Na2Ag2Br3I (C2)

Na2Ag2Br3I was built from Ag4Br3I (I-42m) by replacing 50% of the Ag by Na in an ordered pattern.

Our DFT code relaxed the cell in r2SCAN, with our DFT code's soft PAW datasets, plane waves to 500 eV, Gaussian smearing of 0.02 eV. That geometry also served for the hybrid HSE06 (VASP). A copy was also relaxed with PBEsol (our DFT code).

Computing times, on virtual CPUs of a shared AMD EPYC server
Method | k-points | One run
r2SCAN (our DFT code) | 6×6×6 | 2.8 min on 1 CPU
PBEsol (our DFT code) | 6×6×6 | 1.7 min on 1 CPU
r2SCAN+D3(BJ)-ATM (our DFT code) | 6×6×6 | 1.8 min on 1 CPU
TASK (GPAW) | 6×6×6 | not given
B1WC (VASP) | 3×3×3 | not given
HSE06 (VASP) | 3×3×3 | not given
One run is the wall time to compute the 8-atom cell from scratch, at fixed geometry with those k-points, plus any analysis of its bands, orbitals and charges, which differs between methods.

Spin-orbit coupling is left out of the properties listed below, though the crystal holds I. The formation energy's elemental references include the Br2 molecule and the I2 molecule.

data_Na2Ag2Br3I
_symmetry_space_group_name_H-M 'C2'
_symmetry_Int_Tables_number 5
_cell_length_a 14.413
_cell_length_b 6.556
_cell_length_c 6.344
_cell_angle_alpha 90
_cell_angle_beta 114.57
_cell_angle_gamma 90
loop_
_atom_site_label
_atom_site_fract_x
_atom_site_fract_y
_atom_site_fract_z
Br1 0 0.5162 0.5
Br2 0.2487 0.4827 0.2717
Na1 0.1361 0.2679 0.8548
Ag1 0.1248 0.7449 0.3676
I1 0 0.9928 0

Property | r2SCAN | HSE06 | PBEsol
Band gap (eV) | 2.76 | 3.51 | 2.16
Formation energy (eV/atom) | −1.108 | n/a | −0.945
Volume per atom (Å³) | 34.07 | n/a | 33.06
Mean static permittivity | n/a | n/a | 5.4
Bulk modulus (GPa) | n/a | n/a | 18
Harmonic-mean electron mass (m_e) | 0.342 | n/a | 0.307

In r2SCAN the gap is direct; the valence edge is mainly Ag d and Br p. TASK in the program GPAW disagrees on the harmonic-mean electron mass, giving 0.461 m_e. Local-orbital LDA in the program CP2K has no result, as its relaxation didn't settle in 14 steps.

At 0 K, r2SCAN finds a vibration that is very soft or unstable, though PBEsol finds no imaginary vibration at the zone centre.